Relaxed structures: WMo3N4

One point defect at a time was put into WMo3N4: N vacancy (next to 3 Mo and 3 W); W vacancy; N interstitial. The perfect cell has 32 atoms. Its lattice was held, and the atoms relaxed.

A neutral N vacancy (next to 3 Mo and 3 W) in WMo3N4 (P-6m2), 32-atom cell, relaxed in PBEsol (Quantum ESPRESSO):
{"group": "P3m1", "cell": {"a": 5.668, "c": 11.332}, "sites": [["Mo", "1b", "1/3", "2/3", 0.2498], ["Mo", "1b", "1/3", "2/3", 0.499], ["Mo", "1b", "1/3", "2/3", 0.7487], ["Mo", "3d", 0.3326, 0.1663, 0.4997], ["Mo", "3d", 0.3333, 0.1666, 0.2513], ["Mo", "3d", 0.3353, 0.1676, 0.7488], ["N", "1a", 0, 0, 0.8824], ["N", "1c", "2/3", "1/3", 0.3781], ["N", "1c", "2/3", "1/3", 0.6213], ["N", "3d", 0.002, 0.501, 0.8798], ["N", "3d", 0.1659, 0.3318, 0.3774], ["N", "3d", 0.1665, 0.3331, 0.6207], ["N", "3d", 0.5008, 0.0015, 0.1206], ["W", "1b", "1/3", "2/3", 0.0004], ["W", "3d", 0.3312, 0.1656, 0.002]]}

A neutral W vacancy in WMo3N4 (P-6m2), 32-atom cell, relaxed in PBEsol (Quantum ESPRESSO):
{"group": "P-6m2", "cell": {"a": 5.668, "c": 11.332}, "sites": [["Mo", "1f", "2/3", "1/3", 0.5], ["Mo", "2i", "2/3", "1/3", 0.2362], ["Mo", "3k", 0.1673, 0.3346, 0.5], ["Mo", "6n", 0.1674, 0.3348, 0.2491], ["N", "2g", 0, 0, 0.3787], ["N", "2h", "1/3", "2/3", 0.1164], ["N", "6n", 0.0003, 0.5002, 0.3804], ["N", "6n", 0.3322, 0.1661, 0.123], ["W", "3j", 0.1651, 0.3302, 0]]}

A neutral N interstitial in WMo3N4 (P-6m2), 32-atom cell, relaxed in PBEsol (Quantum ESPRESSO):
{"group": "P3m1", "cell": {"a": 5.668, "c": 11.332}, "sites": [["Mo", "1b", "1/3", "2/3", 0.2516], ["Mo", "1b", "1/3", "2/3", 0.5021], ["Mo", "1b", "1/3", "2/3", 0.7488], ["Mo", "3d", 0.3011, 0.1505, 0.7614], ["Mo", "3d", 0.3219, 0.1609, 0.4915], ["Mo", "3d", 0.3315, 0.1657, 0.252], ["N", "1a", 0, 0, 0.1212], ["N", "1a", 0, 0, 0.8917], ["N", "1c", "2/3", "1/3", 0.3687], ["N", "1c", "2/3", "1/3", 0.5779], ["N", "1c", "2/3", "1/3", 0.6927], ["N", "3d", 0.0009, 0.5005, 0.123], ["N", "3d", 0.0012, 0.5006, 0.8848], ["N", "3d", 0.166, 0.3321, 0.6231], ["N", "3d", 0.1695, 0.339, 0.3764], ["W", "1b", "1/3", "2/3", 0.0031], ["W", "3d", 0.3362, 0.1681, 0.0054]]}
